Relaxed structures: Cs4Au6S5

Hydrostatic pressure was applied to Cs4Au6S5. The atoms and the lattice relaxed at each pressure.

Cs4Au6S5 (P31m), at 0.5 GPa, relaxed in r2SCAN:
{"group": "P31m", "cell": {"a": 10.31, "c": 5.266}, "sites": [["Au", "6d", 0.1707, 0.4528, 0.9238], ["Cs", "1a", 0, 0, 0.1685], ["Cs", "3c", 0, 0.5978, 0.448], ["S", "2b", "1/3", "2/3", 0.1484], ["S", "3c", 0, 0.2472, 0.6933]]}

Cs4Au6S5 (P31m), at 0.5 GPa, relaxed in PBEsol:
{"group": "P31m", "cell": {"a": 10.154, "c": 5.211}, "sites": [["Au", "6d", 0.1702, 0.4526, 0.9245], ["Cs", "1a", 0, 0, 0.1621], ["Cs", "3c", 0, 0.5966, 0.449], ["S", "2b", "1/3", "2/3", 0.1544], ["S", "3c", 0, 0.2455, 0.6891]]}

Cs4Au6S5 (P31m), at 1 GPa, relaxed in r2SCAN:
{"group": "P31m", "cell": {"a": 10.249, "c": 5.179}, "sites": [["Au", "6d", 0.1705, 0.4527, 0.9251], ["Cs", "1a", 0, 0, 0.1664], ["Cs", "3c", 0, 0.6008, 0.4479], ["S", "2b", "1/3", "2/3", 0.1562], ["S", "3c", 0, 0.2474, 0.6863]]}

Cs4Au6S5 (P31m), at 1 GPa, relaxed in PBEsol:
{"group": "P31m", "cell": {"a": 10.096, "c": 5.113}, "sites": [["Au", "6d", 0.1701, 0.4528, 0.9259], ["Cs", "1a", 0, 0, 0.1597], ["Cs", "3c", 0, 0.6004, 0.4488], ["S", "2b", "1/3", "2/3", 0.1636], ["S", "3c", 0, 0.2464, 0.681]]}

Cs4Au6S5 (P31m), at 2 GPa, relaxed in r2SCAN:
{"group": "P31m", "cell": {"a": 10.166, "c": 5.018}, "sites": [["Au", "6d", 0.17, 0.453, 0.9275], ["Cs", "1a", 0, 0, 0.1609], ["Cs", "3c", 0, 0.6054, 0.4478], ["S", "2b", "1/3", "2/3", 0.1702], ["S", "3c", 0, 0.2487, 0.6741]]}

Cs4Au6S5 (P31m), at 2 GPa, relaxed in PBEsol:
{"group": "P31m", "cell": {"a": 10.026, "c": 4.93}, "sites": [["Au", "6d", 0.1696, 0.4536, 0.9288], ["Cs", "1a", 0, 0, 0.1532], ["Cs", "3c", 0, 0.6063, 0.4484], ["S", "2b", "1/3", "2/3", 0.1801], ["S", "3c", 0, 0.2488, 0.6669]]}
